Relaxed structures: NbCo5

Films of NbCo5 with (100) faces were cut to different thicknesses. Each has the bulk's composition, and bare surfaces. The in-plane lattice was held at the bulk's, and all atoms relaxed.

NbCo5 (Cmmm), spin-polarized, relaxed in r2SCAN:
{"group": "Cmmm", "cell": {"a": 3.564, "b": 11.016, "c": 3.577}, "sites": [["Co", "2c", 0, 0.5, 0.5], ["Co", "4i", 0, 0.3244, 0], ["Co", "4j", 0, 0.1749, 0.5], ["Nb", "2a", 0, 0, 0]]}

NbCo5 (Cmmm), spin-polarized, relaxed in PBEsol:
{"group": "Cmmm", "cell": {"a": 3.552, "b": 10.721, "c": 3.549}, "sites": [["Co", "2c", 0, 0.5, 0.5], ["Co", "4i", 0, 0.3259, 0], ["Co", "4j", 0, 0.1749, 0.5], ["Nb", "2a", 0, 0, 0]]}

The (100) surface of NbCo5 (Cmmm), 3.6 Å film, spin-polarized, relaxed in r2SCAN:
12
Lattice="3.577 0 0 0 11.0163 0 0 0 14.776" pbc="T T F"
Nb 0 5.508 6.244
Co 1.789 3.561 6.542
Co 1.789 7.455 6.542
Co 0 1.782 6.629
Co 0 9.235 6.629
Co 1.789 0 6.747
Co 1.789 5.508 8.029
Co 0 3.727 8.147
Co 0 7.29 8.147
Co 1.789 1.947 8.234
Co 1.789 9.069 8.234
Nb 0 0 8.532

The (100) surface of NbCo5 (Cmmm), 3.6 Å film, spin-polarized, relaxed in PBEsol:
12
Lattice="3.5488 0 0 0 10.7215 0 0 0 14.776" pbc="T T F"
Nb 0 5.361 6.215
Co 1.774 3.425 6.529
Co 1.774 7.297 6.529
Co 0 1.713 6.754
Co 0 9.008 6.754
Co 1.774 0 6.929
Co 1.774 5.361 7.847
Co 0 3.647 8.022
Co 0 7.074 8.022
Co 1.774 1.936 8.247
Co 1.774 8.786 8.247
Nb 0 0 8.561

The (100) surface of NbCo5 (Cmmm), 5.3 Å film, spin-polarized, relaxed in r2SCAN:
18
Lattice="3.577 0 0 0 11.0163 0 0 0 16.552" pbc="T T F"
Co 1.789 0 6.374
Nb 0 5.508 6.39
Co 0 1.92 6.501
Co 0 9.096 6.501
Co 1.789 3.621 6.642
Co 1.789 7.395 6.642
Nb 0 0 8.276
Co 1.789 1.904 8.276
Co 0 3.697 8.276
Co 1.789 5.508 8.276
Co 0 7.319 8.276
Co 1.789 9.113 8.276
Co 1.789 3.621 9.91
Co 1.789 7.395 9.91
Co 0 1.92 10.051
Co 0 9.096 10.051
Co 1.789 0 10.178
Nb 0 5.508 10.162

The (100) surface of NbCo5 (Cmmm), 5.3 Å film, spin-polarized, relaxed in PBEsol:
18
Lattice="3.5488 0 0 0 10.7215 0 0 0 16.552" pbc="T T F"
Nb 0 5.361 6.42
Co 1.774 0 6.513
Co 0 1.91 6.537
Co 0 8.811 6.537
Co 1.774 3.553 6.643
Co 1.774 7.168 6.643
Nb 0 0 8.276
Co 1.774 1.868 8.276
Co 0 3.567 8.276
Co 1.774 5.361 8.276
Co 0 7.154 8.276
Co 1.774 8.854 8.276
Co 1.774 3.553 9.909
Co 1.774 7.168 9.909
Co 1.774 0 10.039
Co 0 1.91 10.015
Co 0 8.811 10.015
Nb 0 5.361 10.132

The (100) surface of NbCo5 (Cmmm), 7.1 Å film, spin-polarized, relaxed in r2SCAN:
24
Lattice="3.577 0 0 0 11.0163 0 0 0 18.3279" pbc="T T F"
Co 1.789 0 6.353
Co 0 1.859 6.489
Nb 0 5.508 6.452
Co 0 9.158 6.489
Co 1.789 3.548 6.622
Co 1.789 7.468 6.622
Co 0 3.605 8.245
Co 1.789 5.508 8.162
Co 0 7.412 8.245
Nb 0 0 8.253
Co 1.789 1.893 8.34
Co 1.789 9.123 8.34
Co 1.789 3.615 9.988
Co 1.789 7.401 9.988
Co 0 1.904 10.083
Nb 0 5.508 10.075
Co 0 9.113 10.083
Co 1.789 0 10.166
Co 1.789 1.96 11.706
Co 1.789 9.056 11.706
Co 0 3.649 11.839
Co 0 7.367 11.839
Nb 0 0 11.876
Co 1.789 5.508 11.975

The (100) surface of NbCo5 (Cmmm), 7.1 Å film, spin-polarized, relaxed in PBEsol:
24
Lattice="3.5488 0 0 0 10.7215 0 0 0 18.3279" pbc="T T F"
Co 1.774 0 6.513
Nb 0 5.361 6.452
Co 0 1.894 6.56
Co 0 8.827 6.56
Co 1.774 3.509 6.652
Co 1.774 7.212 6.652
Co 1.774 5.361 8.199
Nb 0 0 8.255
Co 1.774 1.856 8.295
Co 0 3.535 8.258
Co 0 7.187 8.258
Co 1.774 8.866 8.295
Co 1.774 3.505 10.033
Co 1.774 7.216 10.033
Co 1.774 0 10.129
Co 0 1.826 10.07
Nb 0 5.361 10.073
Co 0 8.895 10.07
Co 1.774 1.852 11.676
Co 1.774 8.87 11.676
Co 0 3.467 11.768
Co 1.774 5.361 11.814
Co 0 7.255 11.768
Nb 0 0 11.876
